Relaxed structures: La3In

One point defect at a time was put into La3In: In vacancy; La vacancy. The perfect cell has 32 atoms. Its lattice was held, and the atoms relaxed.

La3In (Pm-3m), relaxed in r2SCAN (VASP):
{"group": "Pm-3m", "cell": {"a": 5.076}, "sites": [["In", "1a", 0, 0, 0], ["La", "3c", 0, 0.5, 0.5]]}

A neutral In vacancy in La3In (Pm-3m), 32-atom cell, relaxed in r2SCAN (VASP):
{"group": "Pm-3m", "cell": {"a": 10.151}, "sites": [["In", "1b", 0.5, 0.5, 0.5], ["In", "3c", 0, 0.5, 0.5], ["In", "3d", 0, 0, 0.5], ["La", "12i", 0, 0.2538, 0.2538], ["La", "12j", 0.2483, 0.2483, 0.5]]}

A neutral In vacancy in La3In (Pm-3m), 32-atom cell, relaxed in PBEsol (VASP):
{"group": "Pm-3m", "cell": {"a": 9.935}, "sites": [["In", "1b", 0.5, 0.5, 0.5], ["In", "3c", 0, 0.5, 0.5], ["In", "3d", 0, 0, 0.5], ["La", "12i", 0, 0.2513, 0.2513], ["La", "12j", 0.2493, 0.2493, 0.5]]}

A neutral La vacancy in La3In (Pm-3m), 32-atom cell, relaxed in r2SCAN (VASP):
{"group": "P4/mmm", "cell": {"a": 10.151, "c": 10.151}, "sites": [["In", "4j", 0.2582, 0.2582, 0], ["In", "4k", 0.2457, 0.2457, 0.5], ["La", "1b", 0, 0, 0.5], ["La", "1c", 0.5, 0.5, 0], ["La", "1d", 0.5, 0.5, 0.5], ["La", "2e", 0, 0.5, 0.5], ["La", "2f", 0, 0.5, 0], ["La", "8s", 0, 0.2286, 0.2301], ["La", "8t", 0.2405, 0.5, 0.2532]]}

A neutral La vacancy in La3In (Pm-3m), 32-atom cell, relaxed in PBEsol (VASP):
{"group": "P4/mmm", "cell": {"a": 9.935, "c": 9.935}, "sites": [["In", "4j", 0.2562, 0.2562, 0], ["In", "4k", 0.2453, 0.2453, 0.5], ["La", "1b", 0, 0, 0.5], ["La", "1c", 0.5, 0.5, 0], ["La", "1d", 0.5, 0.5, 0.5], ["La", "2e", 0, 0.5, 0.5], ["La", "2f", 0, 0.5, 0], ["La", "8s", 0, 0.233, 0.2335], ["La", "8t", 0.2447, 0.5, 0.2527]]}
